Relaxed structures: Zr3RuO

Films of Zr3RuO with (110) faces were cut to different thicknesses. Each has the bulk's composition, and bare surfaces. Indices refer to the conventional cell of the ordered crystal (Cmcm). The in-plane lattice was held at the bulk's, and all atoms relaxed.

Zr3RuO (Cmcm), relaxed in r2SCAN:
{"group": "Cmcm", "cell": {"a": 3.298, "b": 11.434, "c": 8.908}, "sites": [["O", "4a", 0, 0, 0], ["Ru", "4c", 0, 0.2537, 0.25], ["Zr", "4c", 0, 0.0571, 0.75], ["Zr", "8f", 0, 0.3645, 0.5597]]}

The (110) surface of Zr3RuO (Cmcm), 6.3 Å film, relaxed in PBEsol:
20
Lattice="8.8476 0 0 0 5.8705 0 0 0 18.4295" pbc="T T F"
Zr 0.001 4.854 6.638
Zr 4.423 4.854 6.638
O 0 0.937 7.47
O 4.424 0.937 7.47
Zr 2.212 1.063 7.683
Zr 6.636 1.06 7.683
Ru 2.212 4.077 7.871
Ru 6.636 4.078 7.87
Zr 4.425 2.821 8.831
Zr 8.846 2.821 8.831
Zr 0.001 5.779 9.599
Zr 4.423 5.779 9.599
Ru 2.212 4.522 10.559
Ru 6.636 4.523 10.559
Zr 2.212 1.669 10.746
Zr 6.636 1.667 10.747
O 0 1.792 10.96
O 4.424 1.792 10.96
Zr -0.001 3.746 11.792
Zr 4.424 3.746 11.792

The (110) surface of Zr3RuO (Cmcm), 6.3 Å film, relaxed in r2SCAN:
20
Lattice="8.908 0 0 0 5.9499 0 0 0 18.4295" pbc="T T F"
Zr 0 4.857 6.612
Zr 4.454 4.857 6.612
O 0 0.878 7.42
O 4.454 0.878 7.42
Zr 2.227 1.077 7.678
Zr 6.681 1.079 7.678
Ru 2.227 4.1 7.855
Ru 6.681 4.099 7.857
Zr 0.001 2.866 8.862
Zr 4.453 2.866 8.862
Zr 4.455 5.85 9.567
Zr 8.907 5.85 9.567
Ru 2.227 4.617 10.572
Ru 6.681 4.616 10.574
Zr 2.227 1.687 10.752
Zr 6.681 1.69 10.751
O 0 1.888 11.009
O 4.454 1.888 11.009
Zr 0 3.859 11.818
Zr 4.454 3.859 11.818

The (110) surface of Zr3RuO (Cmcm), 9.4 Å film, relaxed in PBEsol:
30
Lattice="8.8476 0 0 0 5.8705 0 0 0 21.5687" pbc="T T F"
Zr 4.792 4.874 6.656
Zr 8.479 4.874 6.656
Ru 2.212 4.026 7.345
Zr 6.636 1.486 7.53
O 4.471 0.866 7.59
O 8.8 0.866 7.59
Zr 2.212 0.609 7.792
Ru 6.636 4.049 8.25
Zr 0.44 2.806 8.8
Zr 3.983 2.806 8.8
Zr 4.89 5.771 9.661
Zr 8.382 5.771 9.661
Ru 2.212 4.615 10.061
Zr 6.636 2.377 10.601
O 0 1.82 10.784
O 4.424 1.82 10.784
Zr 2.212 1.262 10.968
Ru 6.636 4.895 11.508
Zr 0.466 3.739 11.908
Zr 3.958 3.739 11.908
Zr 4.864 0.833 12.769
Zr 8.407 0.833 12.769
Ru 2.212 5.461 13.318
Zr 6.636 3.03 13.776
Zr 2.212 2.153 14.039
O 0.048 2.773 13.978
O 4.376 2.773 13.978
Ru 6.636 5.484 14.224
Zr 0.368 4.636 14.912
Zr 4.056 4.636 14.912

The (110) surface of Zr3RuO (Cmcm), 9.4 Å film, relaxed in r2SCAN:
30
Lattice="8.908 0 0 0 5.9499 0 0 0 21.5687" pbc="T T F"
Zr 4.862 4.939 6.622
Zr 8.5 4.939 6.622
Ru 2.227 4.061 7.27
Zr 6.681 1.503 7.5
O 4.504 0.848 7.6
O 8.858 0.848 7.6
Zr 2.227 0.556 7.787
Ru 6.681 4.095 8.233
Zr 0.478 2.846 8.764
Zr 3.976 2.846 8.764
Zr 4.961 5.849 9.676
Zr 8.401 5.849 9.676
Ru 2.227 4.664 10.026
Zr 6.681 2.442 10.594
O 0 1.844 10.784
O 4.454 1.844 10.784
Zr 2.227 1.247 10.975
Ru 6.681 4.974 11.542
Zr 0.507 3.79 11.893
Zr 3.947 3.79 11.893
Zr 4.932 0.842 12.804
Zr 8.43 0.842 12.804
Ru 2.227 5.543 13.336
Zr 6.681 3.132 13.781
O 0.05 2.84 13.968
O 4.404 2.84 13.968
Zr 2.227 2.186 14.069
Ru 6.681 5.577 14.299
Zr 0.408 4.699 14.947
Zr 4.046 4.699 14.947

The (110) surface of Zr3RuO (Cmcm), 12.6 Å film, relaxed in PBEsol:
40
Lattice="8.8476 0 0 0 5.8705 0 0 0 24.7078" pbc="T T F"
Zr 4.783 4.834 6.645
Zr 8.489 4.834 6.645
Ru 2.212 3.964 7.289
Zr 6.636 1.455 7.527
O 4.478 0.823 7.594
O 8.794 0.823 7.594
Zr 2.212 0.567 7.793
Ru 6.636 4.019 8.214
Zr 0.454 2.797 8.806
Zr 3.97 2.797 8.806
Zr 4.916 5.752 9.669
Zr 8.356 5.752 9.669
Ru 2.212 4.598 10.012
Zr 6.636 2.413 10.547
O 4.428 1.807 10.806
O 8.844 1.807 10.806
Zr 2.212 1.207 10.929
Ru 6.636 4.946 11.605
Zr 0.508 3.739 11.915
Zr 3.915 3.739 11.915
Zr 4.932 0.81 12.793
Zr 8.339 0.81 12.793
Ru 2.212 5.474 13.103
Zr 6.636 3.343 13.779
O 0.004 2.742 13.901
O 4.42 2.742 13.901
Zr 2.212 2.136 14.161
Ru 6.636 5.821 14.696
Zr 0.492 4.668 15.039
Zr 3.932 4.668 15.039
Zr 4.877 1.752 15.902
Zr 8.394 1.752 15.902
Ru 2.212 0.53 16.494
Zr 6.636 3.982 16.915
O 0.054 3.726 17.113
O 4.37 3.726 17.113
Zr 2.212 3.094 17.18
Ru 6.636 0.585 17.419
Zr 0.359 5.586 18.062
Zr 4.065 5.586 18.062

The (110) surface of Zr3RuO (Cmcm), 12.6 Å film, relaxed in r2SCAN:
40
Lattice="8.908 0 0 0 5.9499 0 0 0 24.7078" pbc="T T F"
Zr 4.847 4.915 6.598
Zr 8.515 4.915 6.598
Ru 2.227 4.036 7.231
Zr 6.681 1.487 7.493
O 4.51 0.829 7.575
O 8.852 0.829 7.575
Zr 2.227 0.546 7.769
Ru 6.681 4.078 8.194
Zr 0.483 2.854 8.764
Zr 3.971 2.854 8.764
Zr 4.965 5.84 9.654
Zr 8.397 5.84 9.654
Ru 2.227 4.658 9.994
Zr 6.681 2.458 10.52
O 4.46 1.843 10.803
O 8.902 1.843 10.803
Zr 2.227 1.213 10.91
Ru 6.681 5.012 11.588
Zr 0.535 3.796 11.904
Zr 3.919 3.796 11.904
Zr 4.989 0.815 12.804
Zr 8.373 0.815 12.804
Ru 2.227 5.548 13.12
Zr 6.681 3.398 13.798
O 0.006 2.767 13.905
O 4.448 2.767 13.905
Zr 2.227 2.153 14.188
Ru 6.681 5.903 14.714
Zr 0.511 4.72 15.054
Zr 3.943 4.72 15.054
Zr 4.937 1.757 15.944
Zr 8.425 1.757 15.944
Ru 2.227 0.532 16.514
Zr 6.681 4.064 16.939
O 0.056 3.782 17.133
O 4.398 3.782 17.133
Zr 2.227 3.123 17.215
Ru 6.681 0.575 17.477
Zr 0.393 5.646 18.11
Zr 4.061 5.646 18.11
